Relaxed structures: Rh2Al5

In Rh2Al5, one Rh atom in 8 (9-fold site) was replaced by Ni or Ir. All runs used one cell of 28 atoms, in which the atoms and the lattice relaxed.

Ni substituting for Rh (9-fold site) in Rh2Al5 (P63/mmc), 1 in 8, relaxed in PBEsol (VASP):
{"group": "P-6m2", "cell": {"a": 7.854, "c": 7.773}, "sites": [["Al", "2i", "2/3", "1/3", 0.2497], ["Al", "3j", 0.1375, 0.2751, 0], ["Al", "3k", 0.1946, 0.3893, 0.5], ["Al", "6n", 0.0527, 0.5264, 0.1929], ["Al", "6n", 0.2743, 0.1372, 0.3118], ["Ni", "1b", 0, 0, 0.5], ["Rh", "1c", "1/3", "2/3", 0], ["Rh", "3j", 0.408, 0.204, 0], ["Rh", "3k", 0.5384, 0.0767, 0.5]]}

Ir substituting for Rh (9-fold site) in Rh2Al5 (P63/mmc), 1 in 8, relaxed in PBEsol (VASP):
{"group": "P-6m2", "cell": {"a": 7.895, "c": 7.83}, "sites": [["Al", "2i", "2/3", "1/3", 0.2497], ["Al", "3j", 0.1376, 0.2752, 0], ["Al", "3k", 0.1954, 0.3909, 0.5], ["Al", "6n", 0.0523, 0.5261, 0.1915], ["Al", "6n", 0.284, 0.142, 0.3084], ["Ir", "1b", 0, 0, 0.5], ["Rh", "1c", "1/3", "2/3", 0], ["Rh", "3j", 0.4086, 0.2043, 0], ["Rh", "3k", 0.5377, 0.0754, 0.5]]}
